Relaxed structures: MgSc2Se4

In MgSc2Se4, one Se atom in 16 was replaced by P, S or Cl. All runs used one cell of 28 atoms, in which the atoms and the lattice relaxed.

MgSc2Se4 (I41/amd), relaxed in PBEsol (GPAW):
{"group": "I4_1/amd", "origin": 2, "cell": {"a": 7.848, "c": 11.076}, "sites": [["Mg", "4a", 0, 0.25, 0.875], ["Sc", "8d", 0, 0, 0.5], ["Se", "16h", 0, 0.0161, 0.2577]]}

P substituting for Se in MgSc2Se4 (I41/amd), 1 in 16, relaxed in PBEsol (GPAW):
28
Lattice="0.0184 -5.5396 -5.5396 0 -5.4659 5.4659 -11.1916 0.0181 0.0181" pbc="T T T"
Mg -5.586 -5.519 -5.519
P -1.224 -4.256 -4.256
Sc -1.378 -6.844 -4.187
Sc -9.833 -4.152 -4.152
Se -4.068 -6.965 -4.076
Se -7.104 -4.07 -4.07
Mg -2.721 -2.855 -2.855
Se -4.068 -9.542 -1.499
Se -1.499 -6.936 -1.471
Se -9.674 -4.054 -1.462
Sc -1.378 -9.653 -1.378
Sc -4.191 -6.861 -1.396
Sc -6.986 -4.121 -1.401
Sc -9.793 -1.378 -1.378
Se -7.102 -1.444 -1.444
Se -6.874 -6.799 -1.333
Se -4.297 -4.182 -1.318
Se -1.297 -1.329 -1.329
Mg -0.012 -5.473 -0.007
Sc -6.986 -6.867 1.345
Se -4.297 -6.783 1.284
Se -6.879 -4.187 1.279
Se -9.906 -1.299 1.298
Se -9.674 -6.928 1.412
Sc -4.196 -4.104 1.361
Se -1.508 -4.012 1.454
Mg -8.372 -2.726 2.74
Se -9.906 -4.168 4.167

S substituting for Se in MgSc2Se4 (I41/amd), 1 in 16, relaxed in PBEsol (GPAW):
28
Lattice="-0.0006 -5.5326 -5.5326 0 -5.5326 5.5326 -11.043 -0.0006 -0.0006" pbc="T T T"
Mg -5.534 -5.531 -5.531
S -1.257 -4.287 -4.287
Se -9.756 -6.825 -4.232
Se -4.062 -6.994 -4.053
Sc -1.39 -6.867 -4.149
Sc -9.724 -4.146 -4.146
Se -7.023 -4.069 -4.069
Mg -2.665 -2.862 -2.862
Se -4.062 -9.586 -1.462
Se -1.461 -6.993 -1.461
Se -9.589 -4.06 -1.469
Se -6.999 -1.47 -1.47
Sc -4.139 -6.903 -1.37
Sc -6.896 -4.147 -1.392
Sc -9.681 -1.381 -1.381
Se -9.756 -9.764 -1.292
Sc -1.39 -9.682 -1.334
Se -6.819 -6.826 -1.294
Se -4.205 -4.218 -1.31
Se -1.322 -1.307 -1.307
Mg -0.014 -5.511 0.022
Se -4.205 -6.842 1.314
Se -6.805 -4.241 1.291
Sc -6.896 -6.925 1.385
Sc -4.121 -4.151 1.381
Se -9.589 -7.002 1.472
Se -1.453 -4.028 1.504
Mg -8.279 -2.77 2.763

Cl substituting for Se in MgSc2Se4 (I41/amd), 1 in 16, spin-polarized, relaxed in PBEsol (GPAW):
28
Lattice="-0.0324 -5.5252 -5.5252 0 -5.5548 5.5548 -11.0462 -0.0325 -0.0325" pbc="T T T"
Se -9.82 -6.818 -4.227
Sc -9.57 -4.154 -4.154
Cl -1.338 -4.23 -4.23
Se -4.083 -7.004 -4.066
Se -6.968 -4.073 -4.073
Mg -2.781 -2.763 -2.763
Mg -8.353 -8.302 -2.747
Se -1.488 -7.02 -1.465
Se -9.612 -4.073 -1.499
Se -7.008 -1.486 -1.486
Se -4.083 -9.621 -1.449
Sc -4.181 -6.939 -1.384
Sc -6.912 -4.167 -1.375
Sc -9.676 -1.388 -1.388
Se -9.82 -9.781 -1.263
Se -6.854 -6.848 -1.293
Se -4.221 -4.253 -1.309
Se -1.324 -1.286 -1.286
Mg -11.009 -5.611 -0.056
Mg -5.518 -0.042 -0.042
Se -4.221 -6.864 1.302
Se -6.846 -4.248 1.306
Sc -6.912 -6.929 1.388
Sc -4.176 -4.174 1.381
Se -1.463 -4.115 1.44
Sc -1.403 -1.489 1.39
Se -9.612 -7.054 1.482
Sc -1.403 -4.165 4.066
